Relaxed structures: Ti4InAlC2

One point defect at a time was put into Ti4InAlC2: Al-on-Ti antisite (site 1 of 2); Ti vacancy (site 2 of 2); In interstitial. The perfect cell has 32 atoms. Its lattice was held, and the atoms relaxed.

A neutral Al-on-Ti antisite (site 1 of 2) in Ti4InAlC2 (P-6m2), 32-atom cell, relaxed in PBE (Quantum ESPRESSO):
{"group": "P3m1", "cell": {"a": 6.212, "c": 13.967}, "sites": [["Al", "1a", 0, 0, 0.8362], ["Al", "1c", "2/3", "1/3", 0.9989], ["Al", "3d", 0.1675, 0.335, 0.0006], ["C", "1b", "1/3", "2/3", 0.2443], ["C", "1b", "1/3", "2/3", 0.7554], ["C", "3d", 0.3339, 0.1669, 0.2447], ["C", "3d", 0.3376, 0.1688, 0.7545], ["In", "1a", 0, 0, 0.5002], ["In", "3d", 0.0005, 0.5003, 0.5002], ["Ti", "1a", 0, 0, 0.164], ["Ti", "1c", "2/3", "1/3", 0.3244], ["Ti", "1c", "2/3", "1/3", 0.6749], ["Ti", "3d", 0.0012, 0.5006, 0.8376], ["Ti", "3d", 0.1654, 0.3307, 0.6767], ["Ti", "3d", 0.1671, 0.3341, 0.3241], ["Ti", "3d", 0.5005, 0.0009, 0.1621]]}

A neutral Ti vacancy (site 2 of 2) in Ti4InAlC2 (P-6m2), 32-atom cell, relaxed in PBE (Quantum ESPRESSO):
{"group": "P3m1", "cell": {"a": 6.212, "c": 13.967}, "sites": [["Al", "1a", 0, 0, 0.0015], ["Al", "3d", 0.5035, 0.0069, 0.0002], ["C", "1c", "2/3", "1/3", 0.2475], ["C", "1c", "2/3", "1/3", 0.756], ["C", "3d", 0.1668, 0.3336, 0.7563], ["C", "3d", 0.1732, 0.3465, 0.2407], ["In", "1b", "1/3", "2/3", 0.4995], ["In", "3d", 0.3318, 0.1659, 0.4988], ["Ti", "1a", 0, 0, 0.6765], ["Ti", "1b", "1/3", "2/3", 0.1571], ["Ti", "1b", "1/3", "2/3", 0.8386], ["Ti", "3d", 0.0001, 0.5001, 0.6765], ["Ti", "3d", 0.0076, 0.5038, 0.3226], ["Ti", "3d", 0.3242, 0.1621, 0.1667], ["Ti", "3d", 0.3335, 0.1668, 0.8378]]}

A neutral In interstitial in Ti4InAlC2 (P-6m2), 32-atom cell, relaxed in PBE (Quantum ESPRESSO):
{"group": "P-6", "cell": {"a": 6.212, "c": 13.967}, "sites": [["Al", "1c", "1/3", "2/3", 0], ["Al", "3j", 0.4461, 0.0939, 0], ["C", "2g", 0, 0, 0.2454], ["C", "6l", 0.0012, 0.4989, 0.2483], ["In", "1a", 0, 0, 0], ["In", "1f", "2/3", "1/3", 0.5], ["In", "3k", 0.1663, 0.3333, 0.5], ["Ti", "2h", "1/3", "2/3", 0.3263], ["Ti", "2i", "2/3", "1/3", 0.1701], ["Ti", "6l", 0.1642, 0.8269, 0.1632], ["Ti", "6l", 0.3302, 0.1655, 0.3262]]}
